Triclinic NaTl2CoF6 from first principles

The starting structure is that of K2NaRhF6 (Fm-3m), with Rh replaced by Co, and K replaced by Tl.

VASP relaxed the atoms and the lattice in PBE+U, with PBE PAW potentials (F, Na_pv, Co, Tl_d), a 520 eV cutoff, Gaussian smearing of 0.05 eV, U = 3.32 eV on Co d and 5×5×5 k-points along the computed cell's own vectors. The spins are collinear and spin–orbit coupling is left out, so no moment has an orbital part. An atom's moment is the part within a sphere round it, so the atoms' moments needn't add up to the cell's. In a test, such moments on V to Ni lay typically 0.2 to 0.4 μB from measured ordered moments. In a test, a search of spin orders like the one below ended with antiparallel spins for three in four known antiferromagnets, and with parallel ones for seven in eight ferromagnets.

Computing times, on virtual CPUs of a shared Intel Xeon server
Method | k-points | Work | Runs | Total CPU time
PBE+U (VASP) | 5×5×5 | 1 cell of 20 atoms, relaxed | 29 | 43 h
A total includes any relaxation, mostly from another method's geometry, and further runs for band edges, spin states, other properties or references, whose cells and meshes can differ.

The relaxed crystal lies within 0.1 Å of the higher symmetry Fm-3m. In a test of crystals so near a higher symmetry, about one in twenty had stopped over 1 meV per atom short of its minimum. The PBE+U formation energy is against the pure elements, each relaxed by the same method but with no U on Co. It includes the fitted corrections of Wang et al. (2021) that the Materials Project uses: −0.462 eV for each F and −1.638 eV for each Co. In a test on known compounds, such values lay typically 0.05 eV per atom from measured enthalpies, and over 0.18 in one case of ten. It doesn't show whether the crystal is stable against other compounds.

The crystal is triclinic (P-1). Its 20-atom cell in JSON:
{"lattice_angstrom": [[-4.2921, 4.3025, 0.0], [-4.297, -0.0049, -4.275], [-4.2842, -8.5974, 4.2519]], "species": ["F", "F", "F", "F", "F", "F", "F", "F", "F", "F", "F", "F", "Na", "Na", "Co", "Co", "Tl", "Tl", "Tl", "Tl"], "fractional": [[0.7687, 0.8843, 0.8868], [0.2195, 0.1593, 0.6116], [0.2186, 0.6166, 0.6122], [0.2248, 0.884, 0.8875], [0.7665, 0.6162, 0.6134], [0.768, 0.3385, 0.888], [0.7773, 0.3868, 0.3877], [0.2279, 0.6649, 0.1118], [0.2272, 0.1191, 0.1131], [0.2295, 0.3873, 0.3865], [0.7712, 0.1194, 0.1123], [0.7764, 0.8441, 0.3883], [0.4964, 0.7509, 0.75], [0.4995, 0.2525, 0.2499], [0.998, 0.0017, 0.9999], [0.998, 0.5017, 0.4999], [0.7444, 0.1236, 0.6247], [0.2441, 0.3745, 0.8751], [0.7519, 0.6289, 0.1248], [0.2515, 0.8798, 0.3752]]}

Spin moments in μB, in the same order of atoms:
PBE+U: 0.09 −0.11 −0.12 0.11 −0.09 0.12 −0.12 0.12 0.09 −0.09 0.11 −0.11 0.00 0.00 3.25 −3.25 0.00 0.00 0.00 0.00

Property | Method and value
Net spin moment of the 20-atom cell | PBE+U gives 0.00 μB
Formation energy | PBE+U gives −2.359 eV/atom
Volume | PBE+U gives 15.76 Å³ per atom

In PBE+U the state given has antiparallel spins that cancel, and a gap at the computed k-points. Its spins started with sizes of 4 μB on Co. The cell was doubled to hold this order. The crystal was first relaxed from a start with parallel spins, and two other patterns of signs were then tried at that geometry. The lower lay 324 meV per atom of Co below the first state, so it was relaxed in its turn and was taken further. The first had parallel spins, with a net moment of 8.00 μB for this cell. An order that wasn't tried may lie lower. The same was done from low starting moments on Co, which ended 37 meV per atom higher, with no moment on Co. While the symmetry was kept, the lowest of these states had partly filled d levels and no gap. So it was relaxed again with no symmetry, which lets the d orbitals fill otherwise. That lowered it by 47 meV per atom, and gave the structure and values here. The orders weren't compared again. Any distortions of under 0.02 Å were then averaged out. The crystal started in the space group Fm-3m and ended in P-1. That change may belong to this one state at 0 K, and need not be seen in a sample.